Relaxed structures: V2B

Hydrostatic pressure was applied to V2B. The atoms and the lattice relaxed at each pressure.

V2B (I4/mcm), unstable to distortion according to a learned potential, relaxed in PBEsol (ABINIT):
{"group": "I4/mcm", "cell": {"a": 5.304, "c": 4.387}, "sites": [["B", "4a", 0, 0, 0.25], ["V", "8h", 0.1644, 0.3356, 0.5]]}

V2B (I4/mcm), unstable to distortion according to a learned potential, relaxed in LDA (VASP):
{"group": "I4/mcm", "cell": {"a": 5.252, "c": 4.354}, "sites": [["B", "4a", 0, 0, 0.25], ["V", "8h", 0.164, 0.336, 0.5]]}

V2B (I4/mcm), unstable to distortion according to a learned potential, relaxed in OFR2 (VASP):
{"group": "I4/mcm", "cell": {"a": 5.316, "c": 4.392}, "sites": [["B", "4a", 0, 0, 0.25], ["V", "8h", 0.1644, 0.3356, 0.5]]}

V2B (I4/mcm), at 5 GPa, relaxed in r2SCAN (VASP):
{"group": "I4/mcm", "cell": {"a": 5.3, "c": 4.373}, "sites": [["B", "4a", 0, 0, 0.25], ["V", "8h", 0.1644, 0.3356, 0.5]]}

V2B (I4/mcm), at 5 GPa, relaxed in PBEsol (ABINIT):
{"group": "I4/mcm", "cell": {"a": 5.271, "c": 4.359}, "sites": [["B", "4a", 0, 0, 0.25], ["V", "8h", 0.1642, 0.3358, 0.5]]}

V2B (I4/mcm), at 5 GPa, relaxed in LDA (VASP):
{"group": "I4/mcm", "cell": {"a": 5.22, "c": 4.328}, "sites": [["B", "4a", 0, 0, 0.25], ["V", "8h", 0.1638, 0.3362, 0.5]]}

V2B (I4/mcm), at 5 GPa, relaxed in OFR2 (VASP):
{"group": "I4/mcm", "cell": {"a": 5.282, "c": 4.364}, "sites": [["B", "4a", 0, 0, 0.25], ["V", "8h", 0.1642, 0.3358, 0.5]]}

V2B (I4/mcm), at 10 GPa, relaxed in r2SCAN (VASP):
{"group": "I4/mcm", "cell": {"a": 5.269, "c": 4.348}, "sites": [["B", "4a", 0, 0, 0.25], ["V", "8h", 0.1641, 0.3359, 0.5]]}

V2B (I4/mcm), at 10 GPa, relaxed in PBEsol (ABINIT):
{"group": "I4/mcm", "cell": {"a": 5.24, "c": 4.334}, "sites": [["B", "4a", 0, 0, 0.25], ["V", "8h", 0.1639, 0.3361, 0.5]]}

V2B (I4/mcm), at 10 GPa, relaxed in LDA (VASP):
{"group": "I4/mcm", "cell": {"a": 5.191, "c": 4.305}, "sites": [["B", "4a", 0, 0, 0.25], ["V", "8h", 0.1635, 0.3365, 0.5]]}

V2B (I4/mcm), at 10 GPa, relaxed in OFR2 (VASP):
{"group": "I4/mcm", "cell": {"a": 5.251, "c": 4.338}, "sites": [["B", "4a", 0, 0, 0.25], ["V", "8h", 0.164, 0.336, 0.5]]}

V2B (I4/mcm), at 20 GPa, relaxed in r2SCAN (VASP):
{"group": "I4/mcm", "cell": {"a": 5.213, "c": 4.301}, "sites": [["B", "4a", 0, 0, 0.25], ["V", "8h", 0.1637, 0.3363, 0.5]]}

V2B (I4/mcm), at 20 GPa, relaxed in PBEsol (ABINIT):
{"group": "I4/mcm", "cell": {"a": 5.184, "c": 4.288}, "sites": [["B", "4a", 0, 0, 0.25], ["V", "8h", 0.1635, 0.3365, 0.5]]}

V2B (I4/mcm), at 20 GPa, relaxed in LDA (VASP):
{"group": "I4/mcm", "cell": {"a": 5.138, "c": 4.262}, "sites": [["B", "4a", 0, 0, 0.25], ["V", "8h", 0.163, 0.337, 0.5]]}

V2B (I4/mcm), at 20 GPa, relaxed in OFR2 (VASP):
{"group": "I4/mcm", "cell": {"a": 5.195, "c": 4.291}, "sites": [["B", "4a", 0, 0, 0.25], ["V", "8h", 0.1636, 0.3364, 0.5]]}
